Relaxed structures: BN

Sheets with different numbers of (010) layers were taken from layered BN, stacked as in the bulk. Each sheet stands free in vacuum, and its atoms and in-plane lattice relaxed.

BN (Fmm2), relaxed in optB88-vdW (CP2K):
{"group": "Fmm2", "cell": {"a": 2.516, "b": 6.63, "c": 4.352}, "sites": [["B", "4a", 0, 0, 0.9999], ["N", "4a", 0, 0, 0.3334]]}

A sheet of BN (Fmm2), 1 layer, relaxed in optB88-vdW (CP2K):
2
Lattice="2.5131 -0.0017 0 -1.2551 2.1773 0 0 0 13" pbc="T T F"
B 0 0 6.5
N 1.257 0.725 6.5

A sheet of BN (Fmm2), 2 layers, relaxed in optB88-vdW (CP2K):
4
Lattice="2.5132 -0.001 0 -1.2544 2.1777 0 0 0 16.2987" pbc="T T F"
B 0 0 6.474
N 1.257 0.725 6.475
B 0.63 1.088 9.824
N -0.627 1.815 9.824

A sheet of BN (Fmm2), 3 layers, relaxed in optB88-vdW (CP2K):
6
Lattice="2.5134 -0.0007 0 -1.2543 2.178 0 0 0 19.5974" pbc="T T F"
N 1.276 0.715 6.458
B -1.236 2.167 6.457
B 0.593 1.11 9.799
N -0.663 1.836 9.799
N 1.276 0.715 13.14
B -1.236 2.167 13.14

A sheet of BN (Fmm2), 5 layers, relaxed in rev-vdW-DF2 (VASP):
10
Lattice="2.509 -0.0005 0 -1.2519 2.1743 0 0 0 26.1948" pbc="T T F"
N 1.296 0.701 6.481
B -1.211 2.151 6.482
B 0.572 1.119 9.79
N -0.682 1.845 9.79
N 1.287 0.706 13.097
B -1.22 2.156 13.097
B 0.572 1.119 16.405
N -0.682 1.845 16.404
N 1.296 0.701 19.714
B -1.211 2.151 19.713

A sheet of BN (Fmm2), 5 layers, relaxed in optB88-vdW (CP2K):
10
Lattice="2.5125 -0.0004 0 -1.2536 2.1774 0 0 0 26.1948" pbc="T T F"
N 1.322 0.688 6.5
B -1.189 2.14 6.499
B 0.551 1.134 9.801
N -0.706 1.861 9.802
N 1.286 0.709 13.097
B -1.224 2.16 13.097
B 0.551 1.134 16.393
N -0.706 1.861 16.393
N 1.322 0.688 19.695
B -1.189 2.14 19.696
